Trigonal Ba10P5ClBr4 from first principles

This crystal was modelled from Ba10N5ClBr4 (R-3m) by replacing N by P.

How was it computed?
PBEsol: plane-wave DFT (Quantum ESPRESSO), gave the structure
PET-OMat-S: machine-learned potential, relaxed for itself
r2SCAN+rVV10: meta-GGA DFT (VASP), at the PBEsol geometry

Computing times, on virtual CPUs of a shared server
Method | k-points | One run
PBEsol (Quantum ESPRESSO) | 5×5×5 | 6 min on 16 CPUs
r2SCAN+rVV10 (VASP) | 5×5×5 | not given
PET-OMat-S | n/a | under 1 s on 1 CPU
One run is the wall time to compute the 20-atom cell from scratch, at fixed geometry with those k-points, plus any analysis of its bands, orbitals and charges, which differs between methods.

The formation energy's elemental references include the Br2 molecule and orthorhombic P.

Where are the atoms?
The crystal is trigonal (R-3m). Its primitive cell in extended XYZ format, in Å:
20
Lattice="2.3118 4.0042 0 -4.6236 0 0 2.3118 -1.3347 38.5106" pbc="T T T"
P 0 2.669 3.707
P 2.312 1.335 19.255
P 0 0 11.483
P 0 0 34.803
P 0 2.669 27.028
Cl 0 0 0
Br 2.312 1.335 30.915
Br 0 0 23.141
Br 0 2.669 15.369
Br -2.312 1.335 7.595
Ba -2.312 1.335 2.034
Ba 0 0 17.583
Ba 0 2.669 9.811
Ba 0 2.669 33.132
Ba 2.312 1.335 25.356
Ba 0 0 5.379
Ba 0 2.669 20.927
Ba -2.312 1.335 13.155
Ba 2.312 1.335 36.477
Ba 0 0 28.7

What is known of its stability?
At 0 K, PET-OMat-S finds no imaginary vibration in a supercell of 80 atoms.

What does the calculation predict?
Method | Band gap (eV) | Formation energy (eV/atom) | Volume per atom (Å³) | Bulk modulus (GPa)
PBEsol | 1.09 | −1.659 | 35.65 | n/a
PET-OMat-S | n/a | −1.658 | 38.01 | 25
r2SCAN+rVV10 | 1.33 | n/a | n/a | n/a

In PBEsol the gap is direct; the valence edge is mainly P p and Ba d; the conduction edge is mainly Ba d.